Relaxed structures: TiGeO4

In TiGeO4, a fraction x of the Ti atoms was replaced by Zr. Every composition used one cell of 12 atoms with 2 of these sites, and the atoms and the lattice relaxed.

ZrTiGe2O8 (Immm), relaxed in PBEsol:
{"group": "Immm", "cell": {"a": 5.946, "b": 6.461, "c": 6.576}, "sites": [["Ge", "4f", 0.2484, 0.5, 0], ["O", "4i", 0, 0, 0.3127], ["O", "4j", 0, 0.5, 0.1851], ["O", "8n", 0.2344, 0.204, 0], ["Ti", "2a", 0, 0, 0], ["Zr", "2b", 0, 0.5, 0.5]]}
